Relaxed structures: Li2In2STe3

In Li2In2STe3, one Te atom in 12 (site 1 of 2) was replaced by Sb, I or Bi. All runs used one cell of 32 atoms, in which the atoms and the lattice relaxed.

Li2In2STe3 (C2), relaxed in r2SCAN:
{"group": "C2", "cell": {"a": 13.632, "b": 6.373, "c": 6.237, "beta": 116.07}, "sites": [["In", "4c", 0.1221, 0.4569, 0.3847], ["Li", "4c", 0.1088, 0.0003, 0.827], ["S", "2b", 0, 0.2346, 0.5], ["Te", "2a", 0, 0.7215, 0], ["Te", "4c", 0.2493, 0.717, 0.7673]]}

Sb substituting for Te (site 1 of 2) in Li2In2STe3 (C2), 1 in 12, spin-polarized, relaxed in r2SCAN:
32
Lattice="-2.6514 6.4204 5.641 -2.6514 -6.4204 5.641 13.4711 0 -0.0366" pbc="T T T"
Li 11.525 -0.036 0.944
Te 2.876 1.378 1.262
In 7.336 -0.239 2.088
S 5.401 -1.715 2.772
S -1.296 1.491 2.775
In 10.138 -3.501 3.474
In 3.473 -0.271 3.45
In 10.211 2.903 3.455
Te 1.294 -1.802 4.26
Te 8.088 1.33 4.316
Te 1.342 4.552 4.291
Li 6.065 -3.006 4.642
Li -0.758 0.013 4.627
Li 6.046 3.184 4.649
Sb 4.084 -4.921 5.623
Te -2.651 -1.819 5.641
Te 4.084 1.395 5.623
Te -2.651 4.602 5.641
Li 2.103 -3.006 6.603
Li 8.927 0.013 6.618
Li 2.123 3.184 6.597
Te 0.08 1.33 6.93
Te 6.874 -1.802 6.985
Te 6.827 4.552 6.955
In -1.97 -3.501 7.771
In 4.696 -0.271 7.795
In -2.043 2.903 7.79
S 2.767 -1.715 8.473
S 9.464 1.491 8.47
In 0.833 -0.239 9.157
Te 5.292 1.378 9.983
Li -3.357 -0.036 10.301

Sb substituting for Te (site 1 of 2) in Li2In2STe3 (C2), 1 in 12, spin-polarized, relaxed in PBEsol:
32
Lattice="-2.5721 6.3858 5.5518 -2.5721 -6.3858 5.5518 13.2807 0 0.0638" pbc="T T T"
Li 11.366 -0.043 1.029
Te 2.932 1.362 1.207
In 7.269 -0.23 2.097
S -1.242 1.476 2.706
S 5.354 -1.718 2.768
In 3.447 -0.263 3.423
In 9.972 -3.49 3.53
In 10.089 2.888 3.484
Te 1.273 -1.779 4.235
Te 7.995 1.299 4.35
Te 1.335 4.494 4.277
Li -0.74 0.031 4.541
Li 5.972 -2.96 4.648
Li 5.992 3.158 4.617
Sb 4.068 -4.867 5.584
Te -2.572 -1.794 5.552
Te 4.068 1.398 5.584
Te -2.572 4.586 5.552
Li 2.164 -2.96 6.519
Li 8.877 0.031 6.627
Li 2.144 3.158 6.55
Te 0.142 1.299 6.818
Te 6.864 -1.779 6.932
Te 6.801 4.494 6.891
In -1.835 -3.49 7.638
In 4.689 -0.263 7.744
In -1.953 2.888 7.683
S 2.783 -1.718 8.399
S 9.379 1.476 8.461
In 0.868 -0.23 9.07
Te 5.204 1.362 9.961
Li -3.229 -0.043 10.138

I substituting for Te (site 1 of 2) in Li2In2STe3 (C2), 1 in 12, relaxed in r2SCAN:
32
Lattice="-2.6994 6.3875 5.6321 -2.6994 -6.3875 5.6321 13.7226 0 -0.0347" pbc="T T T"
Li 11.693 0.015 0.916
Te 2.816 1.387 1.344
In 7.609 -0.375 2.5
S 12.309 1.493 2.754
S 5.458 -1.714 2.866
In 10.43 -3.504 3.425
In 3.485 -0.288 3.488
In 10.402 2.981 3.484
Te 1.312 -1.825 4.326
Te 1.327 4.515 4.319
Te 8.216 1.567 4.484
Li -0.777 0.01 4.617
Li 6.045 3.248 4.629
Li 6.089 -3.212 4.657
I 4.162 -5.127 5.615
Te -2.699 -1.813 5.632
Te 4.162 1.406 5.615
Te -2.699 4.72 5.632
Li 2.235 -3.212 6.572
Li 9.101 0.01 6.613
Li 2.279 3.248 6.6
Te 0.107 1.567 6.746
Te 7.011 -1.825 6.904
Te 6.997 4.515 6.91
In 4.839 -0.288 7.741
In -2.079 2.981 7.746
In -2.106 -3.504 7.805
S 2.866 -1.714 8.364
S -3.985 1.493 8.475
In 0.715 -0.375 8.73
Te 5.508 1.387 9.885
Li -3.37 0.015 10.314

I substituting for Te (site 1 of 2) in Li2In2STe3 (C2), 1 in 12, relaxed in PBEsol:
32
Lattice="-2.6377 6.3441 5.5409 -2.6377 -6.3441 5.5409 13.5597 0 0.0381" pbc="T T T"
Li 11.543 0.003 0.988
Te 2.811 1.365 1.303
In 7.587 -0.366 2.542
S 12.159 1.471 2.788
S 5.434 -1.689 2.882
In 10.32 -3.495 3.434
In 3.449 -0.286 3.46
In 10.276 2.978 3.502
Te 1.296 -1.82 4.311
Te 1.32 4.437 4.314
Te 8.085 1.603 4.521
Li 6.003 -3.215 4.635
Li -0.747 0.02 4.553
Li 5.929 3.253 4.56
Te -2.638 -1.791 5.541
Te -2.638 4.729 5.541
I 4.142 -5.141 5.56
Te 4.142 1.411 5.56
Li 2.281 -3.215 6.485
Li 9.031 0.02 6.567
Te 0.2 1.603 6.599
Li 2.355 3.253 6.56
Te 6.988 -1.82 6.809
Te 6.965 4.437 6.806
In -1.992 2.978 7.618
In -2.036 -3.495 7.685
In 4.835 -0.286 7.66
S 2.85 -1.689 8.238
S -3.875 1.471 8.332
In 0.697 -0.366 8.577
Te 5.474 1.365 9.817
Li -3.259 0.003 10.132

Bi substituting for Te (site 1 of 2) in Li2In2STe3 (C2), 1 in 12, spin-polarized, relaxed in r2SCAN:
32
Lattice="-2.6659 6.4059 5.6703 -2.6659 -6.4059 5.6703 13.5037 0 -0.0564" pbc="T T T"
Li 11.545 -0.049 0.935
Te 2.846 1.352 1.281
In 7.346 -0.207 2.073
S 12.183 1.472 2.741
S 5.416 -1.707 2.757
In 10.182 -3.506 3.463
In 3.484 -0.285 3.469
In 10.222 2.875 3.481
Te 1.299 -1.822 4.256
Te 8.099 1.311 4.347
Te 1.35 4.542 4.295
Li 6.253 -2.926 4.587
Li -0.768 -0.013 4.642
Li 6.06 3.175 4.675
Bi 4.086 -4.755 5.642
Te 4.086 1.381 5.642
Te -2.666 -1.835 5.67
Te -2.666 4.589 5.67
Li 8.94 -0.013 6.642
Li 2.112 3.175 6.609
Li 1.919 -2.926 6.697
Te 0.073 1.311 6.937
Te 6.873 -1.822 7.028
Te 6.822 4.542 6.99
In -2.01 -3.506 7.821
In 4.688 -0.285 7.815
In -2.05 2.875 7.804
S 2.756 -1.707 8.528
S -4.012 1.472 8.544
In 0.826 -0.207 9.211
Te 5.326 1.352 10.003
Li -3.374 -0.049 10.349

Bi substituting for Te (site 1 of 2) in Li2In2STe3 (C2), 1 in 12, spin-polarized, relaxed in PBEsol:
32
Lattice="-2.5942 6.3564 5.5915 -2.5942 -6.3564 5.5915 13.326 0 0.0315" pbc="T T T"
Li 11.398 -0.057 1.015
Te 2.884 1.328 1.232
In 7.279 -0.181 2.07
S 5.371 -1.699 2.736
S -1.273 1.45 2.742
In 3.458 -0.279 3.447
In 10.031 -3.484 3.51
In 10.102 2.844 3.516
Te 1.288 -1.815 4.233
Te 1.348 4.483 4.283
Te 8.001 1.271 4.384
Li 6.202 -2.868 4.563
Li -0.741 -0.01 4.561
Li 6.01 3.142 4.652
Bi 4.069 -4.654 5.607
Te -2.594 -1.803 5.591
Te 4.069 1.382 5.607
Te -2.594 4.566 5.591
Li 2.127 3.142 6.562
Li 1.935 -2.868 6.652
Li 8.879 -0.01 6.653
Te 0.136 1.271 6.83
Te 6.789 4.483 6.931
Te 6.85 -1.815 6.982
In -1.894 -3.484 7.705
In -1.965 2.844 7.698
In 4.68 -0.279 7.768
S -3.916 1.45 8.44
S 2.767 -1.699 8.479
In 0.858 -0.181 9.144
Te 5.254 1.328 9.983
Li -3.26 -0.057 10.2
